Relaxed structures: CaPd2Au4

In CaPd2Au4, one Pd atom in 8 was replaced by Zn or Cd. All runs used one cell of 28 atoms, in which the atoms and the lattice relaxed.

CaPd2Au4 (I4/mmm), relaxed in HSE12s:
{"group": "I4/mmm", "cell": {"a": 6.951, "c": 5.426}, "sites": [["Au", "8h", 0.2006, 0.2006, 0.5], ["Ca", "2a", 0, 0, 0], ["Pd", "4d", 0, 0.5, 0.25]]}

Zn substituting for Pd in CaPd2Au4 (I4/mmm), 1 in 8, relaxed in r2SCAN:
{"group": "I-42m", "cell": {"a": 9.842, "c": 10.685}, "sites": [["Au", "16j", 0.0495, 0.2493, 0.6254], ["Au", "16j", 0.0507, 0.2506, 0.1238], ["Ca", "8i", 0.2494, 0.2494, 0.374], ["Pd", "2b", 0, 0, 0.5], ["Pd", "4c", 0, 0.5, 0], ["Pd", "4d", 0, 0.5, 0.25], ["Pd", "4e", 0, 0, 0.2406], ["Zn", "2a", 0, 0, 0]]}

Zn substituting for Pd in CaPd2Au4 (I4/mmm), 1 in 8, relaxed in PBEsol:
{"group": "I-42m", "cell": {"a": 9.748, "c": 10.6}, "sites": [["Au", "16j", 0.0492, 0.2492, 0.6254], ["Au", "16j", 0.0509, 0.2506, 0.1239], ["Ca", "8i", 0.2496, 0.2496, 0.374], ["Pd", "2b", 0, 0, 0.5], ["Pd", "4c", 0, 0.5, 0], ["Pd", "4d", 0, 0.5, 0.25], ["Pd", "4e", 0, 0, 0.2419], ["Zn", "2a", 0, 0, 0]]}

Zn substituting for Pd in CaPd2Au4 (I4/mmm), 1 in 8, relaxed in HSE12s:
{"group": "I-42m", "cell": {"a": 9.886, "c": 10.72}, "sites": [["Au", "16j", 0.0498, 0.2491, 0.6254], ["Au", "16j", 0.0511, 0.251, 0.1239], ["Ca", "8i", 0.2491, 0.2491, 0.3737], ["Pd", "2b", 0, 0, 0.5], ["Pd", "4c", 0, 0.5, 0], ["Pd", "4d", 0, 0.5, 0.25], ["Pd", "4e", 0, 0, 0.2402], ["Zn", "2a", 0, 0, 0]]}

Zn substituting for Pd in CaPd2Au4 (I4/mmm), 1 in 8, relaxed in HSE06:
{"group": "I-42m", "cell": {"a": 9.874, "c": 10.72}, "sites": [["Au", "16j", 0.0496, 0.2492, 0.6253], ["Au", "16j", 0.0511, 0.2509, 0.1239], ["Ca", "8i", 0.2492, 0.2492, 0.3738], ["Pd", "2b", 0, 0, 0.5], ["Pd", "4c", 0, 0.5, 0], ["Pd", "4d", 0, 0.5, 0.25], ["Pd", "4e", 0, 0, 0.2405], ["Zn", "2a", 0, 0, 0]]}

Cd substituting for Pd in CaPd2Au4 (I4/mmm), 1 in 8, relaxed in r2SCAN:
{"group": "I-42m", "cell": {"a": 9.862, "c": 10.781}, "sites": [["Au", "16j", 0.0484, 0.2489, 0.6245], ["Au", "16j", 0.052, 0.2533, 0.1266], ["Ca", "8i", 0.2498, 0.2498, 0.8745], ["Cd", "2a", 0, 0, 0], ["Pd", "2b", 0, 0, 0.5], ["Pd", "4c", 0, 0.5, 0], ["Pd", "4d", 0, 0.5, 0.25], ["Pd", "4e", 0, 0, 0.2484]]}

Cd substituting for Pd in CaPd2Au4 (I4/mmm), 1 in 8, relaxed in PBEsol:
{"group": "I-42m", "cell": {"a": 9.768, "c": 10.69}, "sites": [["Au", "16j", 0.0482, 0.2488, 0.6245], ["Au", "16j", 0.0522, 0.2533, 0.1266], ["Ca", "8i", 0.2494, 0.2494, 0.8746], ["Cd", "2a", 0, 0, 0], ["Pd", "2b", 0, 0, 0.5], ["Pd", "4c", 0, 0.5, 0], ["Pd", "4d", 0, 0.5, 0.25], ["Pd", "4e", 0, 0, 0.2489]]}

Cd substituting for Pd in CaPd2Au4 (I4/mmm), 1 in 8, relaxed in HSE12s:
{"group": "I-42m", "cell": {"a": 9.904, "c": 10.814}, "sites": [["Au", "16j", 0.049, 0.2489, 0.6245], ["Au", "16j", 0.0521, 0.2534, 0.1264], ["Ca", "8i", 0.2497, 0.2497, 0.3742], ["Cd", "2a", 0, 0, 0], ["Pd", "2b", 0, 0, 0.5], ["Pd", "4c", 0, 0.5, 0], ["Pd", "4d", 0, 0.5, 0.25], ["Pd", "4e", 0, 0, 0.2478]]}

Cd substituting for Pd in CaPd2Au4 (I4/mmm), 1 in 8, relaxed in HSE06:
{"group": "I-42m", "cell": {"a": 9.893, "c": 10.813}, "sites": [["Au", "16j", 0.0488, 0.2489, 0.6245], ["Au", "16j", 0.0522, 0.2534, 0.1265], ["Ca", "8i", 0.25, 0.25, 0.3743], ["Cd", "2a", 0, 0, 0], ["Pd", "2b", 0, 0, 0.5], ["Pd", "4c", 0, 0.5, 0], ["Pd", "4d", 0, 0.5, 0.25], ["Pd", "4e", 0, 0, 0.248]]}
